Relaxed structures: CdGeN2

Films of CdGeN2 with (11-20) faces were cut to different thicknesses. Each has the bulk's composition, and bare surfaces. Indices refer to the conventional cell of the ordered crystal (P3m1). The in-plane lattice was held at the bulk's, and all atoms relaxed.

The (11-20) surface of CdGeN2 (P3m1), 9.9 Å film, relaxed in PBEsol (VASP):
24
Lattice="5.7757 0 0 0 5.6799 0 0 0 21.2402" pbc="T T F"
N 3.991 4.842 6.113
Cd 2.847 3.025 6.45
N 0.717 2.949 6.918
Ge 5.521 4.49 6.872
Cd 2.862 0.006 7.922
N 3.867 1.926 8.024
Ge 5.656 1.866 8.178
N 0.561 5.679 8.213
N 3.825 4.73 9.681
Cd 2.839 2.763 9.796
Ge 5.605 4.7 9.827
N 0.523 2.783 9.868
Ge 5.605 1.86 11.413
N 0.523 5.623 11.372
Cd 2.839 5.603 11.445
N 3.825 1.89 11.559
N 0.561 2.839 13.028
Ge 5.656 4.706 13.062
N 3.867 4.766 13.217
Cd 2.862 2.846 13.318
N 0.717 0.11 14.322
Ge 5.521 1.65 14.368
Cd 2.847 0.185 14.79
N 3.991 2.002 15.127
